Relaxed structures: TaWN2

In TaWN2, one N atom in 12 (next to 6 Ta) was replaced by C, O or As. All runs used one cell of 24 atoms, in which the atoms and the lattice relaxed.

TaWN2 (Pmm2), relaxed in r2SCAN:
{"group": "Pmm2", "cell": {"a": 2.881, "b": 8.69, "c": 5.015}, "sites": [["N", "1c", 0.5, 0, 0.1698], ["N", "1d", 0.5, 0.5, 0.6638], ["N", "2h", 0.5, 0.1639, 0.6696], ["N", "2h", 0.5, 0.3312, 0.1648], ["Ta", "1b", 0, 0.5, 0.999], ["Ta", "2g", 0, 0.3297, 0.4987], ["W", "1a", 0, 0, 0.5009], ["W", "2g", 0, 0.163, 0.0002]]}

TaWN2 (Pmm2), relaxed in PBE:
{"group": "Pmm2", "cell": {"a": 2.895, "b": 8.731, "c": 5.04}, "sites": [["N", "1a", 0, 0, 0.1697], ["N", "1b", 0, 0.5, 0.6637], ["N", "2g", 0, 0.1639, 0.6697], ["N", "2g", 0, 0.3313, 0.1649], ["Ta", "1d", 0.5, 0.5, 0.9988], ["Ta", "2h", 0.5, 0.3298, 0.4987], ["W", "1c", 0.5, 0, 0.5008], ["W", "2h", 0.5, 0.163, 0.0002]]}

C substituting for N (next to 6 Ta) in TaWN2 (Pmm2), 1 in 12, relaxed in r2SCAN:
{"group": "Amm2", "cell": {"a": 8.71, "b": 5.753, "c": 10.059}, "sites": [["C", "2b", 0.5, 0, 0.1692], ["N", "2a", 0, 0, 0.4145], ["N", "2a", 0, 0, 0.9141], ["N", "2b", 0.5, 0, 0.6684], ["N", "4c", 0.1625, 0, 0.1653], ["N", "4c", 0.1634, 0, 0.6638], ["N", "4c", 0.3286, 0, 0.4193], ["N", "4c", 0.3311, 0, 0.9177], ["Ta", "4e", 0.5, 0.2492, 0.0013], ["Ta", "8f", 0.3297, 0.2491, 0.2507], ["W", "4d", 0, 0.2497, 0.7484], ["W", "8f", 0.1623, 0.2499, 0.9998]]}

C substituting for N (next to 6 Ta) in TaWN2 (Pmm2), 1 in 12, relaxed in PBE:
{"group": "Amm2", "cell": {"a": 8.75, "b": 5.78, "c": 10.106}, "sites": [["C", "2b", 0.5, 0, 0.1693], ["N", "2a", 0, 0, 0.4146], ["N", "2a", 0, 0, 0.9143], ["N", "2b", 0.5, 0, 0.6685], ["N", "4c", 0.1626, 0, 0.1652], ["N", "4c", 0.1633, 0, 0.6637], ["N", "4c", 0.3287, 0, 0.4192], ["N", "4c", 0.3312, 0, 0.9177], ["Ta", "4e", 0.5, 0.2492, 0.0015], ["Ta", "8f", 0.3297, 0.2491, 0.2507], ["W", "4d", 0, 0.2497, 0.7487], ["W", "8f", 0.1624, 0.2498, 0.9997]]}

O substituting for N (next to 6 Ta) in TaWN2 (Pmm2), 1 in 12, relaxed in r2SCAN:
{"group": "Amm2", "cell": {"a": 8.681, "b": 5.801, "c": 10.005}, "sites": [["N", "2a", 0, 0, 0.0841], ["N", "2a", 0, 0, 0.5841], ["N", "2b", 0.5, 0, 0.3324], ["N", "4c", 0.163, 0, 0.3332], ["N", "4c", 0.1657, 0, 0.8346], ["N", "4c", 0.3312, 0, 0.0815], ["N", "4c", 0.3327, 0, 0.5849], ["O", "2b", 0.5, 0, 0.8336], ["Ta", "4e", 0.5, 0.2469, 0.5027], ["Ta", "8f", 0.3273, 0.2465, 0.2485], ["W", "4d", 0, 0.249, 0.7492], ["W", "8f", 0.1633, 0.2499, 0.4999]]}

O substituting for N (next to 6 Ta) in TaWN2 (Pmm2), 1 in 12, relaxed in PBE:
{"group": "Amm2", "cell": {"a": 8.725, "b": 5.829, "c": 10.057}, "sites": [["N", "2a", 0, 0, 0.084], ["N", "2a", 0, 0, 0.5842], ["N", "2b", 0.5, 0, 0.3325], ["N", "4c", 0.1631, 0, 0.3331], ["N", "4c", 0.1656, 0, 0.8347], ["N", "4c", 0.3312, 0, 0.0816], ["N", "4c", 0.3327, 0, 0.585], ["O", "2b", 0.5, 0, 0.8334], ["Ta", "4e", 0.5, 0.2468, 0.5027], ["Ta", "8f", 0.3273, 0.2464, 0.2486], ["W", "4d", 0, 0.2492, 0.7492], ["W", "8f", 0.1632, 0.2498, 0.4998]]}

As substituting for N (next to 6 Ta) in TaWN2 (Pmm2), 1 in 12, relaxed in r2SCAN:
{"group": "Amm2", "cell": {"a": 8.888, "b": 5.868, "c": 10.138}, "sites": [["As", "2b", 0.5, 0, 0.8286], ["N", "2a", 0, 0, 0.0854], ["N", "2a", 0, 0, 0.5844], ["N", "2b", 0.5, 0, 0.3362], ["N", "4c", 0.1578, 0, 0.3374], ["N", "4c", 0.158, 0, 0.8335], ["N", "4c", 0.321, 0, 0.5805], ["N", "4c", 0.3296, 0, 0.0821], ["Ta", "4e", 0.5, 0.2388, 0.5111], ["Ta", "8f", 0.3138, 0.2398, 0.2448], ["W", "4d", 0, 0.2491, 0.7504], ["W", "8f", 0.1578, 0.2494, 0.9991]]}

As substituting for N (next to 6 Ta) in TaWN2 (Pmm2), 1 in 12, relaxed in PBE:
{"group": "Amm2", "cell": {"a": 8.933, "b": 5.896, "c": 10.187}, "sites": [["As", "2b", 0.5, 0, 0.1715], ["N", "2a", 0, 0, 0.4158], ["N", "2a", 0, 0, 0.915], ["N", "2b", 0.5, 0, 0.6638], ["N", "4c", 0.1577, 0, 0.6624], ["N", "4c", 0.1581, 0, 0.1666], ["N", "4c", 0.321, 0, 0.4193], ["N", "4c", 0.3299, 0, 0.9178], ["Ta", "4e", 0.5, 0.2385, 0.4887], ["Ta", "8f", 0.3137, 0.2395, 0.7552], ["W", "4d", 0, 0.2491, 0.2497], ["W", "8f", 0.1579, 0.2494, 0.0011]]}
